Relaxed structures from a DFT study of interstitial Mo in HfO2 (P21/c)

They can include metastable forms and reference structures, such as a clean host or a free molecule. Learned potentials proposed many of the starting structures, and made any amorphous part.

A periodic cell (Hf24MoO48, charge +4), relaxed in r2SCAN:
73
Lattice="5.9776 -5.1817 -5.2301 5.9776 5.1817 -5.2301 3.3847 0 10.4407" pbc="T T T"
O 8.559 0.926 -6.973
Hf 10.455 -0.22 -6.865
Hf 7.238 -2.993 -6.331
O 9.043 -1.677 -6.006
Mo 7.821 -0.227 -5.531
O 10.851 1.204 -5.376
O 11.336 -1.303 -5.137
O 6.204 3.845 -5.117
O 6.296 -1.383 -5.003
O 8.099 -3.529 -4.476
O 8.095 1.531 -4.536
Hf 9.807 2.764 -4.153
Hf 9.812 -2.478 -4.107
O 8.528 -0.822 -3.673
Hf 11.953 0.184 -3.713
Hf 6.663 0.203 -3.383
O 5.342 -3.879 -2.76
O 10.371 1.296 -2.738
O 5.194 1.4 -2.633
O 10.813 -1.357 -2.506
O 5.881 3.817 -2.53
O 5.713 -1.359 -2.43
O 7.62 -4.359 -1.846
O 2.483 0.837 -1.827
O 12.689 0.868 -1.841
O 7.618 0.855 -1.74
Hf 14.357 -0.232 -1.554
Hf 4.157 -0.236 -1.459
Hf 9.369 -0.179 -1.493
Hf 6.451 -2.845 -1.119
Hf 6.452 2.384 -1.01
O 8.175 -1.763 -0.932
O 2.999 -1.715 -0.767
O 8.165 3.439 -0.792
O 4.858 1.227 -0.065
O 9.994 1.228 -0.119
O 5.356 -1.303 0.128
O 10.449 -1.283 0.184
O 7.148 -3.497 0.75
O 7.187 1.697 0.831
O 12.288 1.686 0.823
Hf 8.829 -2.471 0.954
Hf 8.89 2.814 1.085
Hf 0.968 0.157 1.498
Hf 6.015 0.172 1.509
Hf 11.103 0.21 1.506
O 2.624 -0.97 1.806
O 7.844 -0.895 1.792
O 12.862 -0.875 1.83
O 7.681 4.297 1.802
O 9.551 -3.739 2.458
O 4.452 1.281 2.503
O 9.606 1.385 2.496
O 4.961 -1.373 2.718
O 9.997 3.931 2.698
O 10.284 -1.087 3.123
O 6.734 0.865 3.394
Hf 3.365 -0.267 3.688
Hf 8.355 -0.221 3.665
Hf 5.562 -2.81 4.135
Hf 5.549 2.35 4.133
Hf 10.626 2.527 4.083
O 7.325 -1.757 4.442
O 7.273 3.437 4.418
O 9.115 -4.002 5.089
O 9.27 1.067 5.109
O 3.999 1.224 5.086
O 4.507 -1.285 5.331
O 6.334 1.682 5.99
Hf 7.973 -2.418 6.324
Hf 7.981 2.817 6.313
Hf 5.145 0.197 6.71
O 6.857 -0.889 7.04

A periodic cell (Hf24MoO48, charge +4, atomic moments summing to 1.9 μB), relaxed in r2SCAN:
73
Lattice="5.9776 -5.1817 -5.2301 5.9776 5.1817 -5.2301 3.3847 0 10.4407" pbc="T T T"
O 8.588 0.918 -7.018
Hf 10.427 -0.206 -6.834
Hf 7.238 -2.994 -6.319
O 9.033 -1.723 -6.076
Mo 7.824 -0.221 -5.596
O 10.873 1.222 -5.366
O 11.322 -1.295 -5.127
O 6.206 3.836 -5.111
O 6.303 -1.407 -4.953
O 8.104 -3.551 -4.479
O 8.116 1.506 -4.531
Hf 9.794 -2.471 -4.116
Hf 9.803 2.758 -4.142
O 8.507 -0.838 -3.677
Hf 11.957 0.187 -3.712
Hf 6.647 0.197 -3.343
O 5.349 -3.869 -2.748
O 10.379 1.298 -2.733
O 5.198 1.393 -2.642
O 10.811 -1.355 -2.507
O 5.863 3.822 -2.517
O 5.713 -1.344 -2.407
O 7.631 -4.35 -1.844
O 2.469 0.818 -1.822
O 7.62 0.866 -1.752
O 12.688 0.867 -1.839
Hf 14.356 -0.227 -1.554
Hf 9.376 -0.185 -1.498
Hf 4.14 -0.24 -1.447
Hf 6.455 -2.847 -1.11
Hf 6.443 2.402 -1.007
O 8.172 -1.748 -0.923
O 3.004 -1.741 -0.769
O 8.159 3.446 -0.789
O 4.857 1.234 -0.075
O 9.989 1.229 -0.124
O 5.349 -1.297 0.136
O 10.455 -1.28 0.171
O 7.164 -3.498 0.755
O 7.186 1.698 0.826
O 12.286 1.692 0.81
Hf 8.838 -2.466 0.959
Hf 8.887 2.816 1.086
Hf 0.957 0.157 1.512
Hf 6.012 0.177 1.507
Hf 11.102 0.22 1.488
O 2.617 -0.978 1.813
O 7.843 -0.893 1.794
O 12.861 -0.856 1.813
O 7.679 4.294 1.804
O 9.551 -3.738 2.462
O 4.453 1.289 2.495
O 9.614 1.392 2.494
O 4.96 -1.368 2.722
O 9.997 3.935 2.701
O 10.275 -1.092 3.107
O 6.736 0.863 3.397
Hf 3.366 -0.264 3.689
Hf 8.349 -0.232 3.67
Hf 5.562 -2.808 4.135
Hf 5.55 2.351 4.128
Hf 10.618 2.542 4.086
O 7.331 -1.765 4.439
O 7.278 3.435 4.418
O 9.108 -4.015 5.099
O 9.314 1.052 5.084
O 4.005 1.228 5.085
O 4.505 -1.285 5.334
O 6.338 1.684 5.993
Hf 7.982 -2.423 6.329
Hf 7.967 2.838 6.321
Hf 5.147 0.198 6.71
O 6.864 -0.887 7.041

A periodic cell (Hf24MoO48, charge +2), relaxed in r2SCAN:
73
Lattice="5.9776 -5.1817 -5.2301 5.9776 5.1817 -5.2301 3.3847 0 10.4407" pbc="T T T"
O 8.546 0.937 -7.145
Hf 10.25 -0.199 -6.922
Hf 7.318 2.342 -6.364
Hf 7.284 -2.805 -6.322
O 8.923 -1.505 -5.853
O 10.869 1.319 -5.426
O 11.281 -1.192 -5.156
O 6.166 -1.289 -5.112
O 6.229 3.88 -5.128
O 8.075 -3.609 -4.536
O 8.202 1.471 -4.457
Mo 9.667 -0.033 -4.315
Hf 9.747 -2.6 -4.163
Hf 6.725 0.15 -3.674
Hf 12.19 0.245 -3.696
O 8.304 -1.151 -3.25
O 5.333 -3.873 -2.798
O 10.419 1.347 -2.837
O 10.718 -1.223 -2.693
O 5.255 1.312 -2.744
O 5.809 3.804 -2.552
O 5.718 -1.346 -2.486
O 7.652 -4.272 -1.869
O 7.605 0.907 -1.868
O 2.546 0.97 -1.878
O 12.769 0.872 -1.832
Hf 4.175 -0.219 -1.536
Hf 9.258 -0.244 -1.482
Hf 6.478 -2.796 -1.124
Hf 6.455 2.372 -1.104
O 8.128 3.491 -0.784
O 2.988 -1.679 -0.749
O 8.111 -1.667 -0.717
O 9.976 1.242 -0.152
O 4.88 1.259 -0.134
O 10.49 -1.284 0.054
O 5.361 -1.227 0.108
O 7.248 -3.453 0.744
O 12.298 1.669 0.735
O 7.198 1.704 0.767
Hf 8.946 -2.383 1.086
Hf 3.841 -2.263 1.076
Hf 8.934 2.769 1.064
Hf 0.893 0.174 1.495
Hf 6.076 0.2 1.528
Hf 11.116 0.197 1.483
O 12.792 -0.971 1.788
O 2.587 -0.925 1.847
O 7.745 -0.902 1.827
O 7.784 4.249 1.831
O 9.557 -3.872 2.485
O 4.495 1.301 2.529
O 9.566 1.304 2.472
O 4.932 -1.333 2.721
O 10.061 -1.34 2.707
O 10.08 3.818 2.72
O 6.804 0.885 3.388
Hf 3.355 -0.23 3.715
Hf 8.474 -0.237 3.689
Hf 8.518 4.935 3.707
Hf 5.588 -2.816 4.116
Hf 5.593 2.342 4.135
O 7.264 -1.719 4.41
O 7.272 3.47 4.397
O 9.128 -3.939 5.07
O 4.006 1.249 5.105
O 9.169 1.247 5.096
O 4.493 -1.281 5.323
O 6.34 1.655 5.936
Hf 7.994 -2.401 6.283
Hf 8.033 2.768 6.261
Hf 5.138 0.202 6.727
O 6.822 -0.913 7.041

A periodic cell (Hf24MoO48, charge +2, atomic moments summing to 1.8 μB), relaxed in r2SCAN:
73
Lattice="5.9776 -5.1817 -5.2301 5.9776 5.1817 -5.2301 3.3847 0 10.4407" pbc="T T T"
O 8.433 0.818 -7.02
Hf 10.136 -0.233 -6.717
Hf 7.297 2.354 -6.364
Hf 7.239 -2.703 -6.33
O 8.996 -1.751 -6.02
O 10.858 1.213 -5.303
O 6.229 -1.216 -5.168
O 6.467 4.029 -5.16
O 11.328 -1.301 -5.12
O 8.091 1.749 -4.449
O 7.969 -3.384 -4.327
Hf 9.79 -2.356 -4.105
Hf 9.849 2.701 -4.14
Hf 6.952 0.231 -3.752
Hf 12.017 0.184 -3.698
Hf 6.682 -4.946 -3.494
O 8.655 -0.819 -3.45
O 5.365 1.341 -2.754
O 10.444 1.316 -2.715
O 5.2 -3.8 -2.648
O 5.911 -1.384 -2.593
O 10.936 -1.344 -2.499
O 5.746 3.84 -2.486
O 2.544 0.906 -1.857
O 7.606 0.84 -1.805
O 12.739 0.84 -1.805
O 7.589 -4.355 -1.74
Hf 4.43 -0.237 -1.748
Hf 14.481 -0.184 -1.564
Hf 9.344 -0.219 -1.521
Hf 6.477 2.388 -1.085
Hf 6.454 -2.799 -1.05
O 3.14 -1.797 -0.912
O 8.196 -1.754 -0.829
O 8.16 3.429 -0.846
O 4.633 1.146 -0.076
O 9.973 1.254 -0.127
Mo 2.566 0 -0.004
O 5.414 -1.287 0.072
O 10.499 -1.255 0.098
O 7.186 -3.449 0.834
O 7.094 1.734 0.782
O 12.277 1.751 0.799
Hf 8.903 -2.365 1.073
Hf 8.897 2.787 1.064
Hf 5.991 0.182 1.535
Hf 11.129 0.216 1.492
O 2.589 -0.908 1.847
O 7.733 -0.841 1.775
O 12.867 -0.842 1.776
O 7.76 4.311 1.784
O 9.573 -3.841 2.5
O 4.414 1.331 2.526
O 9.536 1.343 2.47
O 4.922 -1.342 2.701
O 10.028 -1.317 2.685
O 10.08 3.85 2.677
O 6.734 0.869 3.415
Hf 3.385 -0.208 3.725
Hf 8.455 -0.186 3.668
Hf 5.591 -2.818 4.128
Hf 5.598 2.393 4.138
O 7.308 -1.734 4.366
O 7.398 3.447 4.417
O 9.082 -3.897 5.127
O 4.037 1.257 5.12
O 9.144 1.298 5.089
O 4.48 -1.259 5.312
O 6.336 1.75 6.045
Hf 8.041 -2.385 6.25
Hf 8.021 2.794 6.284
Hf 5.134 0.208 6.707
O 6.906 -0.83 6.94

A periodic cell (Hf24MoO48), relaxed in r2SCAN:
73
Lattice="5.9776 -5.1817 -5.2301 5.9776 5.1817 -5.2301 3.3847 0 10.4407" pbc="T T T"
O 8.516 0.966 -7.176
Hf 10.236 -0.167 -6.926
Hf 7.306 -2.803 -6.318
Hf 7.31 2.358 -6.345
O 8.912 -1.532 -5.93
O 10.851 1.378 -5.497
O 6.173 -1.298 -5.113
O 11.236 -1.197 -5.12
O 6.242 3.908 -5.129
O 8.103 -3.575 -4.526
Mo 9.499 0.101 -4.489
O 8.041 1.728 -4.385
Hf 9.794 -2.5 -4.114
Hf 6.833 0.134 -3.671
Hf 12.049 0.172 -3.662
O 8.352 -1.23 -3.243
O 5.354 -3.861 -2.829
O 10.389 1.352 -2.841
O 5.287 1.312 -2.733
O 5.723 -1.353 -2.485
O 5.821 3.809 -2.541
O 10.984 -1.434 -2.44
O 7.646 -4.288 -1.853
O 2.537 0.94 -1.862
O 7.621 0.838 -1.822
O 12.732 0.84 -1.803
Hf 9.357 -0.3 -1.591
Hf 4.204 -0.208 -1.541
Hf 14.473 -0.247 -1.534
Hf 6.481 -2.8 -1.116
Hf 6.462 2.34 -1.127
O 3.004 -1.665 -0.781
O 8.14 3.463 -0.81
O 8.146 -1.706 -0.734
O 9.985 1.227 -0.173
O 4.877 1.277 -0.136
O 10.475 -1.298 0.105
O 5.371 -1.2 0.1
O 12.294 1.688 0.738
O 7.184 -3.488 0.784
O 7.181 1.718 0.776
Hf 8.903 -2.393 1.085
Hf 3.826 -2.27 1.062
Hf 8.918 2.776 1.059
Hf 0.919 0.199 1.481
Hf 6.054 0.207 1.522
Hf 11.099 0.199 1.464
O 12.806 -0.937 1.749
O 2.617 -0.872 1.831
O 7.727 -0.902 1.818
O 7.764 4.255 1.817
O 9.552 -3.872 2.48
O 4.469 1.263 2.519
O 9.539 1.309 2.456
O 4.94 -1.34 2.722
O 10.046 -1.339 2.712
O 10.067 3.826 2.714
O 6.791 0.859 3.396
Hf 3.359 -0.228 3.705
Hf 8.481 -0.238 3.69
Hf 5.581 -2.822 4.115
Hf 5.605 2.328 4.152
O 7.27 -1.728 4.399
O 7.328 3.426 4.409
O 9.134 -3.937 5.058
O 4.009 1.231 5.116
O 9.147 1.232 5.076
O 4.494 -1.285 5.323
O 6.355 1.664 6.009
Hf 8.006 -2.391 6.282
Hf 8.061 2.771 6.278
Hf 5.139 0.206 6.736
O 6.831 -0.905 7.029

A periodic cell (Hf24MoO48, charge +6), relaxed in r2SCAN:
73
Lattice="5.9776 -5.1817 -5.2301 5.9776 5.1817 -5.2301 3.3847 0 10.4407" pbc="T T T"
O 8.459 0.963 -6.997
Hf 10.097 -0.186 -6.701
Hf 7.23 2.409 -6.318
O 8.963 -1.694 -5.941
O 10.874 1.295 -5.314
O 6.241 -1.232 -5.148
O 11.351 -1.236 -5.096
O 6.225 3.972 -5.071
O 8.041 -3.576 -4.393
O 8.112 1.807 -4.449
Hf 9.873 -2.19 -4.092
Hf 9.907 2.595 -4.077
Hf 7.011 0.255 -3.796
Hf 12.102 0.194 -3.669
Hf 6.533 -4.995 -3.552
O 8.648 -0.839 -3.406
O 5.4 1.328 -2.807
O 5.186 -3.822 -2.661
O 10.474 1.222 -2.692
O 5.951 -1.429 -2.611
O 10.918 -1.464 -2.451
O 5.734 3.846 -2.45
O 7.598 -4.344 -1.855
Hf 4.558 -0.252 -1.947
O 7.621 0.858 -1.835
O 12.792 0.878 -1.811
Hf 9.342 -0.221 -1.469
Hf 14.486 -0.194 -1.521
O 2.542 0.8 -1.467
Hf 6.527 -2.86 -1.073
Hf 6.538 2.406 -1.108
O 8.18 3.47 -0.864
O 8.151 -1.707 -0.767
O 3.022 -1.409 -0.659
O 4.707 1.262 -0.278
O 9.966 1.263 -0.101
O 10.485 -1.246 0.15
O 5.224 -1.124 0.122
Mo 3.185 0.237 0.31
O 7.221 -3.478 0.798
O 7.114 1.735 0.763
O 12.29 1.718 0.786
Hf 8.935 -2.371 1.093
Hf 8.91 2.778 1.086
Hf 11.109 0.25 1.538
Hf 6.141 0.172 1.567
O 2.548 -0.834 1.712
O 7.751 -0.896 1.846
O 7.779 4.282 1.84
O 12.832 -0.839 1.855
O 4.197 1.054 2.058
O 9.661 -3.839 2.504
O 9.508 1.364 2.512
O 4.853 -1.406 2.726
O 10.022 -1.288 2.728
O 10.094 3.874 2.731
O 6.62 0.875 3.427
Hf 3.396 -0.214 3.738
Hf 8.451 -0.178 3.727
Hf 5.586 -2.837 4.146
Hf 10.615 -2.672 4.09
Hf 5.663 2.46 4.288
O 7.276 -1.695 4.417
O 7.341 3.482 4.484
O 4.037 1.264 5.045
O 9.13 -3.883 5.143
O 9.145 1.298 5.094
O 4.474 -1.251 5.344
Hf 8.019 -2.423 6.213
O 6.319 1.719 6.172
Hf 8.017 2.83 6.34
Hf 5.085 0.158 6.703
O 6.845 -0.897 7.022

A periodic cell (Hf24MoO48, charge +1, atomic moments summing to 0.9 μB), relaxed in r2SCAN:
73
Lattice="5.9776 -5.1817 -5.2301 5.9776 5.1817 -5.2301 3.3847 0 10.4407" pbc="T T T"
O 8.531 0.94 -7.122
Hf 10.272 -0.193 -6.941
Hf 7.299 -2.805 -6.322
Hf 7.308 2.36 -6.349
O 8.921 -1.538 -5.92
O 10.867 1.362 -5.489
O 6.176 -1.293 -5.106
O 11.238 -1.194 -5.113
O 6.234 3.899 -5.135
O 8.094 -3.578 -4.527
Mo 9.513 0.085 -4.508
O 8.062 1.681 -4.372
Hf 9.775 -2.533 -4.133
Hf 6.792 0.141 -3.668
Hf 12.1 0.203 -3.69
O 8.377 -1.176 -3.248
O 10.375 1.292 -2.872
O 5.354 -3.869 -2.825
O 5.282 1.308 -2.74
O 5.729 -1.353 -2.487
O 10.873 -1.371 -2.486
O 5.834 3.796 -2.549
O 7.647 -4.286 -1.858
O 2.54 0.948 -1.868
O 7.618 0.844 -1.825
O 12.731 0.853 -1.822
Hf 9.322 -0.288 -1.493
Hf 4.195 -0.21 -1.539
Hf 14.478 -0.243 -1.535
Hf 6.48 -2.801 -1.124
Hf 6.468 2.338 -1.121
O 3.001 -1.672 -0.771
O 8.137 3.472 -0.802
O 8.138 -1.7 -0.727
O 9.986 1.235 -0.165
O 4.881 1.274 -0.138
O 10.473 -1.285 0.114
O 5.368 -1.209 0.102
O 7.204 -3.476 0.772
O 7.192 1.711 0.775
O 12.295 1.684 0.752
Hf 8.92 -2.395 1.098
Hf 3.827 -2.266 1.066
Hf 8.924 2.78 1.062
Hf 0.918 0.189 1.478
Hf 6.061 0.203 1.522
Hf 11.111 0.199 1.492
O 2.617 -0.879 1.83
O 7.734 -0.902 1.822
O 12.81 -0.945 1.758
O 7.763 4.259 1.815
O 9.553 -3.873 2.478
O 4.476 1.269 2.512
O 9.555 1.311 2.466
O 4.935 -1.365 2.72
O 10.047 -1.338 2.721
O 10.065 3.827 2.713
O 6.787 0.869 3.394
Hf 3.361 -0.228 3.707
Hf 8.474 -0.234 3.692
Hf 5.59 -2.818 4.124
Hf 5.592 2.35 4.127
O 7.271 -1.728 4.406
O 7.306 3.445 4.397
O 9.131 -3.938 5.058
O 4.008 1.244 5.104
O 9.149 1.236 5.08
O 4.495 -1.28 5.323
O 6.345 1.671 5.979
Hf 8.007 -2.393 6.285
Hf 8.049 2.762 6.263
Hf 5.145 0.211 6.726
O 6.834 -0.904 7.032

A periodic cell (Hf24MoO48, charge +3, atomic moments summing to 0.9 μB), relaxed in r2SCAN:
73
Lattice="5.9776 -5.1817 -5.2301 5.9776 5.1817 -5.2301 3.3847 0 10.4407" pbc="T T T"
O 8.606 0.985 -7.054
Hf 10.373 -0.215 -6.828
Hf 7.26 -2.979 -6.309
Hf 7.263 2.506 -6.346
O 9.061 -1.769 -6.076
Mo 7.82 -0.207 -5.591
O 10.87 1.226 -5.368
O 11.33 -1.293 -5.118
O 6.206 3.839 -5.108
O 6.269 -1.417 -4.986
O 8.093 -3.547 -4.461
O 8.112 1.556 -4.513
Hf 9.788 -2.459 -4.122
Hf 9.797 2.768 -4.146
O 8.512 -0.842 -3.657
Hf 11.956 0.187 -3.713
Hf 6.676 0.196 -3.412
O 5.345 -3.877 -2.751
O 10.381 1.3 -2.735
O 5.197 1.394 -2.645
O 10.816 -1.355 -2.503
O 5.85 3.826 -2.512
O 5.715 -1.356 -2.423
O 7.628 -4.352 -1.835
O 2.472 0.811 -1.819
O 12.696 0.863 -1.839
O 7.611 0.859 -1.745
Hf 4.167 -0.232 -1.462
Hf 9.357 -0.184 -1.506
Hf 14.369 -0.236 -1.548
Hf 6.446 -2.847 -1.117
Hf 6.436 2.389 -1.021
O 8.174 -1.758 -0.917
O 3.008 -1.703 -0.756
O 8.156 3.441 -0.791
O 4.86 1.229 -0.07
O 9.985 1.228 -0.125
O 5.363 -1.295 0.136
O 10.453 -1.28 0.173
O 7.164 -3.497 0.758
O 7.183 1.702 0.831
O 12.29 1.688 0.79
Hf 8.841 -2.462 0.966
Hf 8.887 2.812 1.086
Hf 0.942 0.152 1.517
Hf 6.016 0.18 1.512
Hf 11.107 0.225 1.494
O 2.615 -0.967 1.822
O 7.841 -0.895 1.8
O 12.856 -0.864 1.804
O 7.686 4.298 1.801
O 9.557 -3.74 2.467
O 4.453 1.291 2.499
O 9.597 1.382 2.493
O 4.958 -1.364 2.723
O 9.999 3.919 2.704
O 10.285 -1.094 3.095
O 6.741 0.858 3.403
Hf 3.361 -0.264 3.691
Hf 8.37 -0.236 3.683
Hf 5.563 -2.814 4.131
Hf 5.551 2.349 4.132
O 7.315 -1.761 4.434
O 7.278 3.432 4.415
O 9.111 -4.022 5.098
O 9.283 1.073 5.102
O 4.003 1.225 5.089
O 4.501 -1.286 5.335
O 6.334 1.683 5.996
Hf 7.992 -2.421 6.327
Hf 7.982 2.823 6.324
Hf 5.148 0.194 6.719
O 6.856 -0.896 7.039

A periodic cell (Hf24MoO48, charge +5, atomic moments summing to 0.9 μB), relaxed in r2SCAN:
73
Lattice="5.9776 -5.1817 -5.2301 5.9776 5.1817 -5.2301 3.3847 0 10.4407" pbc="T T T"
Hf 10.494 -0.209 -6.874
O 8.545 0.875 -6.945
O 9.031 -1.647 -6.017
Mo 7.85 -0.242 -5.535
O 10.854 1.202 -5.374
O 11.329 -1.307 -5.142
O 6.202 3.847 -5.12
O 6.333 -1.356 -4.978
O 8.105 -3.526 -4.491
O 8.097 1.47 -4.548
Hf 9.822 -2.498 -4.101
Hf 9.82 2.758 -4.144
O 8.524 -0.821 -3.702
Hf 11.954 0.181 -3.713
Hf 6.619 0.216 -3.316
O 5.35 -3.869 -2.759
O 10.368 1.292 -2.738
O 5.186 1.401 -2.628
O 10.804 -1.359 -2.509
O 5.891 3.813 -2.536
O 5.712 -1.348 -2.421
O 7.625 -4.359 -1.854
O 2.474 0.837 -1.824
O 7.627 0.865 -1.756
O 12.682 0.873 -1.842
Hf 14.344 -0.223 -1.56
Hf 9.386 -0.18 -1.482
Hf 4.126 -0.248 -1.442
Hf 6.459 -2.847 -1.116
Hf 6.456 2.399 -0.996
O 8.171 -1.751 -0.94
O 2.995 -1.758 -0.772
O 8.166 3.443 -0.79
O 4.856 1.226 -0.069
O 9.998 1.23 -0.118
O 5.346 -1.307 0.128
O 10.449 -1.283 0.181
O 7.147 -3.5 0.746
O 7.192 1.691 0.824
O 12.284 1.689 0.84
Hf 8.826 -2.476 0.944
Hf 8.891 2.818 1.084
Hf 0.981 0.16 1.495
Hf 6.019 0.167 1.504
Hf 11.092 0.206 1.496
O 2.628 -0.979 1.797
O 7.85 -0.896 1.791
O 12.86 -0.864 1.842
O 7.673 4.291 1.805
O 9.546 -3.736 2.453
O 4.455 1.276 2.499
O 9.619 1.392 2.496
O 4.966 -1.378 2.715
O 9.993 3.942 2.695
O 10.282 -1.08 3.139
O 6.734 0.869 3.388
Hf 3.369 -0.268 3.687
Hf 8.342 -0.216 3.657
Hf 10.603 -3.004 4.1
Hf 5.563 -2.805 4.137
Hf 5.548 2.35 4.131
Hf 10.596 2.555 4.076
O 7.341 -1.76 4.449
O 7.269 3.445 4.424
O 9.112 -3.992 5.09
O 9.298 1.057 5.094
O 4.001 1.226 5.081
O 4.511 -1.284 5.33
O 6.338 1.683 5.989
Hf 7.96 -2.422 6.328
Hf 7.964 2.837 6.312
Hf 5.144 0.2 6.702
O 6.861 -0.883 7.048

A periodic cell (Hf24MoO48, charge +6), relaxed in r2SCAN:
73
Lattice="5.9776 -5.1817 -5.2301 5.9776 5.1817 -5.2301 3.3847 0 10.4407" pbc="T T T"
Hf 10.527 -0.245 -7.224
O 8.524 0.759 -6.718
O 8.985 -1.461 -5.922
O 10.668 1.298 -5.546
O 6.225 -1.239 -5.095
O 11.086 -1.041 -5.067
O 6.246 3.916 -5.147
Mo 9.198 0.182 -4.955
O 8.108 -3.407 -4.464
O 8.072 1.569 -4.413
Hf 9.894 -2.611 -4.083
Hf 6.557 0.156 -3.589
Hf 12.129 0.177 -3.649
O 8.542 -0.866 -3.536
O 10.198 1.039 -3.169
O 5.411 -3.867 -2.837
O 5.205 1.321 -2.687
O 5.938 3.724 -2.596
O 5.743 -1.357 -2.473
O 10.837 -1.442 -2.503
O 7.616 0.806 -1.881
O 7.621 -4.344 -1.848
O 2.486 0.938 -1.784
O 12.612 0.854 -1.793
Hf 4.128 -0.206 -1.492
Hf 9.391 -0.245 -1.508
Hf 14.437 -0.209 -1.507
Hf 6.536 -2.792 -1.123
Hf 6.551 2.267 -1.108
O 8.184 -1.732 -0.877
O 8.138 3.46 -0.772
O 2.982 -1.706 -0.727
O 10.016 1.239 -0.195
O 4.903 1.305 -0.11
O 10.458 -1.277 0.101
O 5.372 -1.239 0.114
O 7.115 -3.461 0.752
O 7.225 1.675 0.775
O 12.294 1.703 0.934
Hf 8.916 -2.425 1.071
Hf 3.897 -2.224 1.116
Hf 8.931 2.789 1.086
Hf 1.041 0.227 1.418
Hf 11.06 0.139 1.454
Hf 6.124 0.17 1.547
O 2.664 -0.877 1.819
O 7.778 -0.925 1.825
O 12.829 -0.91 1.752
O 7.743 4.256 1.84
O 9.509 -3.845 2.495
O 4.496 1.191 2.521
O 9.662 1.319 2.492
O 10.093 -1.334 2.709
O 10.023 3.867 2.721
O 4.942 -1.486 2.763
O 6.82 0.857 3.401
Hf 3.364 -0.246 3.747
Hf 8.511 -0.219 3.689
Hf 10.618 -2.8 4.102
Hf 5.592 2.317 4.134
Hf 10.626 2.479 4.084
Hf 5.657 -2.74 4.274
O 7.287 3.451 4.403
O 7.334 -1.716 4.469
O 9.147 -3.913 5.077
O 3.992 1.239 5.113
O 9.141 1.271 5.129
O 4.501 -1.272 5.368
O 6.315 1.69 6.007
Hf 8.021 2.725 6.204
Hf 8.016 -2.368 6.318
Hf 5.13 0.224 6.757
O 6.853 -0.865 7.073

A periodic cell (Hf24MoO48, charge +6), relaxed in r2SCAN:
73
Lattice="5.9776 -5.1817 -5.2301 5.9776 5.1817 -5.2301 3.3847 0 10.4407" pbc="T T T"
O 8.427 0.896 -7.015
Hf 10.16 -0.193 -6.687
Hf 7.383 -2.817 -6.329
Hf 7.36 2.416 -6.259
O 8.986 -1.649 -6.012
O 10.856 1.311 -5.395
O 11.304 -1.203 -5.092
O 6.156 4.007 -5.13
O 6.123 -1.291 -4.943
O 8.031 -3.431 -4.47
O 8.074 1.783 -4.395
Hf 9.761 -2.337 -4.107
Mo 4.67 -2.112 -4.057
Hf 4.743 2.686 -4.093
Hf 11.93 0.231 -3.706
Hf 6.974 0.292 -3.624
O 8.584 -0.861 -3.354
O 5.067 -3.772 -3.106
O 5.323 1.317 -2.669
O 10.458 1.392 -2.712
O 5.715 -1.373 -2.487
O 10.917 -1.248 -2.472
O 5.702 3.914 -2.516
O 2.519 0.89 -1.883
O 7.495 -4.262 -1.835
O 7.633 0.926 -1.783
O 12.765 0.898 -1.627
Hf 9.342 -0.159 -1.49
Hf 4.236 -0.131 -1.411
Hf 6.434 2.443 -1.067
Hf 6.494 -2.728 -0.976
O 3.046 -1.648 -0.783
O 8.158 3.517 -0.844
O 8.159 -1.653 -0.739
O 4.842 1.322 -0.08
O 10.018 1.327 -0.072
O 5.381 -1.189 0.126
O 10.462 -1.172 0.184
Hf 13.37 0.337 0.29
O 7.181 1.76 0.781
O 7.165 -3.421 0.881
O 12.265 1.861 0.855
Hf 8.891 2.802 0.973
Hf 3.828 -2.324 1.092
Hf 8.852 -2.311 1.112
Hf 1.018 0.218 1.526
Hf 5.989 0.294 1.538
Hf 10.801 0.212 1.742
O 7.714 4.327 1.745
O 2.654 -0.809 1.805
O 12.741 -0.812 1.794
O 7.692 -0.824 1.894
O 9.612 -3.833 2.4
O 4.413 1.412 2.521
O 9.416 1.408 2.576
O 10.192 3.811 2.577
O 4.922 -1.255 2.719
O 9.957 -1.292 2.841
Hf 8.746 4.919 3.296
O 6.712 0.97 3.446
Hf 3.346 -0.121 3.699
Hf 8.356 -0.1 3.741
Hf 5.487 -2.679 4.095
Hf 5.55 2.485 4.14
O 7.279 3.702 4.498
O 7.297 -1.671 4.605
O 9.09 -3.916 4.961
O 4.017 1.352 5.1
O 9.149 1.275 5.169
O 4.513 -1.17 5.266
O 6.389 1.759 5.99
Hf 5.168 0.314 6.613
O 6.918 -0.885 7.014
